Computed properties of InSbSe4 (C2/m)

InSbSe4 was built from RhSbSe4 (C2/m) by replacing Rh by In.

We optimised the atoms and lattice with plane-wave rVV10 in our DFT code, keeping the symmetry. We then ran the hybrid HSE06 (our DFT code) on the result.

Computing times, on virtual CPUs of a shared AMD EPYC server
Method | k-points | One run
rVV10 (our DFT code) | 11×11×6 | 90 s on 1 CPU
r2SCAN+rVV10 (VASP) | 11×11×6 | not given
TASK (VASP) | 11×11×6 | not given
HSEsol (our DFT code) | 6×6×4 | 66 s on 4 CPUs
HSE06 (our DFT code) | 10×10×6 | 2.7 min on 12 CPUs
One run is the wall time to compute the 6-atom cell from scratch, at fixed geometry with those k-points, plus any analysis of its bands, orbitals and charges, which differs between methods.

A machine-learned potential finds that this structure, once disturbed, distorts and gains at least 37 meV per atom. HSE06 tends to make a metal's bands too wide and its moments too large, so a GGA is often nearer to measurement. The density of states is a broadened average over interpolated bands, and can be 20% or more from the value at the Fermi level itself. The geometry comes from the rVV10 functional, which tends to make lattice constants too large, by up to about 3%.

data_InSbSe4
_symmetry_space_group_name_H-M 'C2/m'
_symmetry_Int_Tables_number 12
_cell_length_a 11.479
_cell_length_b 4.089
_cell_length_c 6.932
_cell_angle_alpha 90
_cell_angle_beta 92.1
_cell_angle_gamma 90
loop_
_atom_site_label
_atom_site_fract_x
_atom_site_fract_y
_atom_site_fract_z
Se1 0.1464 0 0.3482
Se2 0.3627 0 0.144
In1 0 0 0
Sb1 0 0.5 0.5

Property | rVV10 | HSE06
Formation energy (eV/atom) | −0.191 | n/a
Volume per atom (Å³) | 27.10 | n/a
Density of states at E_F (states/eV per atom) | 0.47 | 0.38

It has no band gap in rVV10, and the states at the Fermi level are mainly Se p. It has none in HSE06 either.